Relaxed structures: MoTe2

In a sheet of MoTe2, every Mo atom was replaced by Nb, W or Re. Each began in the structure of MoTe2, and the atoms and the in-plane lattice relaxed within its symmetry.

A sheet of MoTe2, relaxed in LDA (Quantum ESPRESSO):
3
Lattice="3.4807 0 0 -1.7403 3.0143 0 0 0 16.6341" pbc="T T F"
Te 0 2.01 6.516
Mo 1.74 1.005 8.317
Te 0 2.01 10.118

A sheet of MoTe2, relaxed in PBE (CP2K):
3
Lattice="3.5749 0 0 -1.7875 3.096 0 0 0 16.6341" pbc="T T F"
Te 0 2.064 6.501
Mo 1.787 1.032 8.317
Te 0 2.064 10.133

A sheet of NbTe2, relaxed in LDA (Quantum ESPRESSO):
3
Lattice="3.5957 0 0 -1.7979 3.114 0 0 0 16.6689" pbc="T T F"
Te 0 2.076 6.494
Nb 1.798 1.038 8.334
Te 0 2.076 10.175

A sheet of NbTe2, relaxed in PBE (CP2K):
3
Lattice="3.7074 0 0 -1.8537 3.2107 0 0 0 16.6689" pbc="T T F"
Te 0 2.14 6.483
Nb 1.854 1.07 8.334
Te 0 2.14 10.186

A sheet of WTe2, relaxed in LDA (Quantum ESPRESSO):
3
Lattice="3.4859 0 0 -1.7429 3.0189 0 0 0 16.6423" pbc="T T F"
Te 0 2.013 6.513
W 1.743 1.006 8.321
Te 0 2.013 10.129

A sheet of ReTe2, unstable to distortion according to a learned potential, relaxed in LDA (Quantum ESPRESSO):
3
Lattice="3.6401 0 0 -1.82 3.1524 0 0 0 16.6024" pbc="T T F"
Te 0 2.102 6.65
Re 1.82 1.051 8.301
Te 0 2.102 9.952

A sheet of ReTe2, unstable to distortion according to a learned potential, relaxed in PBE (CP2K):
3
Lattice="3.7216 0 0 -1.8608 3.223 0 0 0 16.6024" pbc="T T F"
Te 0 2.149 6.638
Re 1.861 1.074 8.301
Te 0 2.149 9.964

A sheet of NbTe2, held on the lattice of MoTe2, relaxed in PBEsol (VASP):
3
Lattice="3.4905 0 0 -1.7452 3.0228 0 0 0 16.6341" pbc="T T F"
Te 0 2.015 6.406
Nb 1.745 1.008 8.317
Te 0 2.015 10.229

A sheet of NbTe2, held on the lattice of MoTe2, relaxed in LDA (Quantum ESPRESSO):
3
Lattice="3.4806 0 0 -1.7403 3.0143 0 0 0 16.6341" pbc="T T F"
Te 0 2.01 6.414
Nb 1.74 1.005 8.317
Te 0 2.01 10.221

A sheet of NbTe2, held on the lattice of MoTe2, relaxed in PBE (CP2K):
3
Lattice="3.575 0 0 -1.7875 3.096 0 0 0 16.6341" pbc="T T F"
Te 0 2.064 6.401
Nb 1.787 1.032 8.317
Te 0 2.064 10.233
